Relaxed structures: InAlP2

The amount of Sn in InAlP2 was varied, by putting it in place of one Al atom in cells of 28 and 16 atoms. In each cell the atoms and the lattice relaxed.

InAlP2 (R3m), relaxed in PBEsol (Quantum ESPRESSO):
{"group": "R3m", "cell": {"a": 4.003, "c": 19.631}, "sites": [["Al", "3a", 0, 0, 0.0004], ["In", "3a", 0, 0, 0.4993], ["P", "3a", 0, 0, 0.3697], ["P", "3a", 0, 0, 0.8806]]}

Sn substituting for Al in InAlP2 (R3m), 14.3% Sn, relaxed in PBEsol (Quantum ESPRESSO):
{"group": "R3", "cell": {"a": 10.708, "c": 19.6}, "sites": [["Al", "9b", 0.0413, 0.2318, 0.6674], ["Al", "9b", 0.1428, 0.7073, 0.9992], ["In", "3a", 0, 0, 0.5009], ["In", "9b", 0.048, 0.2406, 0.1672], ["In", "9b", 0.1404, 0.7153, 0.5], ["P", "3a", 0, 0, 0.1235], ["P", "3a", 0, 0, 0.6306], ["P", "9b", 0.042, 0.236, 0.2972], ["P", "9b", 0.0474, 0.2367, 0.7877], ["P", "9b", 0.125, 0.7209, 0.6294], ["P", "9b", 0.1448, 0.7152, 0.119], ["Sn", "3a", 0, 0, 0.9933]]}

Sn substituting for Al in InAlP2 (R3m), 25% Sn, relaxed in PBEsol (Quantum ESPRESSO):
{"group": "R3m", "cell": {"a": 8.151, "c": 19.536}, "sites": [["Al", "9b", 0.0004, 0.5002, 0.9975], ["In", "3a", 0, 0, 0.497], ["In", "9b", 0.005, 0.5025, 0.501], ["P", "3a", 0, 0, 0.3661], ["P", "3a", 0, 0, 0.8836], ["P", "9b", 0.0302, 0.5151, 0.3709], ["P", "9b", 0.1671, 0.3341, 0.2104], ["Sn", "3a", 0, 0, 0.0138]]}
